Relaxed structures: CsRbO2

Films of CsRbO2 with (100) faces were cut to different thicknesses. Each has the bulk's composition, and bare surfaces. Indices refer to the conventional cell of the ordered crystal (Imm2). The in-plane lattice was held at the bulk's, and all atoms relaxed.

CsRbO2 (Imm2), relaxed in r2SCAN:
{"group": "Imm2", "cell": {"a": 4.235, "b": 6.278, "c": 7.307}, "sites": [["Cs", "2a", 0, 0, 0.7526], ["O", "4d", 0, 0.3804, 0.9927], ["Rb", "2a", 0, 0, 0.262]]}

The (100) surface of CsRbO2 (Imm2), 4.2 Å film, relaxed in r2SCAN:
8
Lattice="6.2732 0 0 0 7.3081 0 0 0 15.1055" pbc="T T F"
Cs 3.137 5.443 6.187
Rb 3.137 2.057 6.802
O 0.753 3.558 6.967
O 5.52 3.558 6.967
O 2.383 7.212 8.138
O 3.89 7.212 8.138
Rb 0 5.711 8.303
Cs 0 1.789 8.918

The (100) surface of CsRbO2 (Imm2), 6.3 Å film, relaxed in r2SCAN:
12
Lattice="6.2732 0 0 0 7.3081 0 0 0 17.211" pbc="T T F"
Cs 3.137 5.425 6.442
O 0.754 3.668 6.629
O 5.519 3.668 6.629
Rb 3.137 1.923 6.678
O 2.387 0.005 8.606
O 3.886 0.005 8.606
Cs 0 1.756 8.606
Rb 0 5.406 8.606
Rb 3.137 1.923 10.533
O 0.754 3.668 10.582
O 5.519 3.668 10.582
Cs 3.137 5.425 10.769

The (100) surface of CsRbO2 (Imm2), 8.4 Å film, relaxed in r2SCAN:
16
Lattice="6.2732 0 0 0 7.3081 0 0 0 19.3166" pbc="T T F"
Cs 3.137 5.483 6.317
Rb 3.137 2.016 6.682
O 0.754 3.647 6.777
O 5.519 3.647 6.777
O 2.386 0.005 8.37
O 3.887 0.005 8.37
Cs 0 1.749 8.735
Rb 0 5.372 8.687
Rb 3.137 1.718 10.63
Cs 3.137 5.403 10.582
O 0.751 3.659 10.947
O 5.522 3.659 10.947
O 2.382 7.301 12.539
O 3.891 7.301 12.539
Rb 0 5.67 12.635
Cs 0 1.829 12.999

The (100) surface of CsRbO2 (Imm2), 10.5 Å film, relaxed in r2SCAN:
20
Lattice="6.2732 0 0 0 7.3081 0 0 0 21.4221" pbc="T T F"
Cs 3.137 5.477 6.361
Rb 3.137 1.997 6.713
O 0.755 3.675 6.678
O 5.519 3.675 6.678
O 2.387 0.003 8.488
O 3.887 0.003 8.488
Cs 0 1.774 8.628
Rb 0 5.414 8.613
Rb 3.137 1.633 10.711
O 0.751 3.694 10.711
O 5.522 3.694 10.711
Cs 3.137 5.407 10.711
Cs 0 1.774 12.794
Rb 0 5.414 12.809
O 2.387 0.003 12.934
O 3.887 0.003 12.934
Rb 3.137 1.997 14.709
O 0.755 3.675 14.744
O 5.519 3.675 14.744
Cs 3.137 5.477 15.061
